Relaxed structures: ZnSnO3

In ZnSnO3, one Zn atom in 8 was replaced by P or Te. All runs used one cell of 40 atoms, in which the atoms and the lattice relaxed.

P substituting for Zn in ZnSnO3 (R3c), 1 in 8, relaxed in r2SCAN (VASP):
{"group": "R3", "cell": {"a": 10.566, "c": 14.317}, "sites": [["O", "9b", 0.0111, 0.6776, 0.2127], ["O", "9b", 0.0177, 0.1786, 0.2166], ["O", "9b", 0.0218, 0.3498, 0.7082], ["O", "9b", 0.0243, 0.8357, 0.7113], ["O", "9b", 0.1496, 0.1414, 0.0509], ["O", "9b", 0.1581, 0.1511, 0.3826], ["O", "9b", 0.1657, 0.4826, 0.2153], ["O", "9b", 0.1759, 0.4884, 0.5256], ["P", "3a", 0, 0, 0.0052], ["Sn", "3a", 0, 0, 0.2866], ["Sn", "3a", 0, 0, 0.7834], ["Sn", "9b", 0.0014, 0.4998, 0.7882], ["Sn", "9b", 0.0015, 0.4985, 0.2789], ["Zn", "3a", 0, 0, 0.5002], ["Zn", "9b", 0.1631, 0.3335, 0.8353], ["Zn", "9b", 0.1648, 0.3346, 0.3408]]}

P substituting for Zn in ZnSnO3 (R3c), 1 in 8, relaxed in PBEsol (VASP):
{"group": "R3", "cell": {"a": 10.574, "c": 14.301}, "sites": [["O", "9b", 0.0011, 0.6552, 0.8805], ["O", "9b", 0.017, 0.1796, 0.217], ["O", "9b", 0.0214, 0.3471, 0.7094], ["O", "9b", 0.0236, 0.834, 0.7124], ["O", "9b", 0.1505, 0.1419, 0.0505], ["O", "9b", 0.1567, 0.1508, 0.3831], ["O", "9b", 0.1669, 0.4828, 0.216], ["O", "9b", 0.1755, 0.0191, 0.8609], ["P", "3a", 0, 0, 0.003], ["Sn", "3a", 0, 0, 0.2855], ["Sn", "3a", 0, 0, 0.7821], ["Sn", "9b", 0.0014, 0.4996, 0.7874], ["Sn", "9b", 0.0017, 0.4989, 0.2787], ["Zn", "3a", 0, 0, 0.4982], ["Zn", "9b", 0.0007, 0.4969, 0.5009], ["Zn", "9b", 0.1649, 0.334, 0.3384]]}

Te substituting for Zn in ZnSnO3 (R3c), 1 in 8, relaxed in r2SCAN (VASP):
{"group": "R3", "cell": {"a": 10.758, "c": 14.168}, "sites": [["O", "9b", 0.0126, 0.8334, 0.7164], ["O", "9b", 0.0143, 0.1772, 0.209], ["O", "9b", 0.0185, 0.3335, 0.7158], ["O", "9b", 0.0218, 0.682, 0.2124], ["O", "9b", 0.1416, 0.6742, 0.7088], ["O", "9b", 0.1485, 0.0072, 0.8895], ["O", "9b", 0.1523, 0.1455, 0.378], ["O", "9b", 0.1661, 0.4864, 0.2133], ["Sn", "3a", 0, 0, 0.2788], ["Sn", "3a", 0, 0, 0.7731], ["Sn", "9b", 0.0131, 0.5091, 0.2825], ["Sn", "9b", 0.166, 0.339, 0.1164], ["Te", "3a", 0, 0, 0.9947], ["Zn", "3a", 0, 0, 0.4918], ["Zn", "9b", 0.001, 0.5047, 0.502], ["Zn", "9b", 0.006, 0.503, 0.0011]]}

Te substituting for Zn in ZnSnO3 (R3c), 1 in 8, relaxed in PBEsol (VASP):
{"group": "R3", "cell": {"a": 10.758, "c": 14.171}, "sites": [["O", "9b", 0.0002, 0.3523, 0.3826], ["O", "9b", 0.0127, 0.8325, 0.7166], ["O", "9b", 0.0143, 0.1784, 0.2101], ["O", "9b", 0.0209, 0.6827, 0.2131], ["O", "9b", 0.1447, 0.6761, 0.7103], ["O", "9b", 0.1491, 0.0067, 0.8874], ["O", "9b", 0.1515, 0.1462, 0.379], ["O", "9b", 0.1679, 0.4865, 0.2142], ["Sn", "3a", 0, 0, 0.2789], ["Sn", "3a", 0, 0, 0.7723], ["Sn", "9b", 0.013, 0.5089, 0.2816], ["Sn", "9b", 0.166, 0.3389, 0.1163], ["Te", "3a", 0, 0, 0.9939], ["Zn", "3a", 0, 0, 0.4918], ["Zn", "9b", 0.0007, 0.5041, 0.5008], ["Zn", "9b", 0.0059, 0.5025, 0.0006]]}
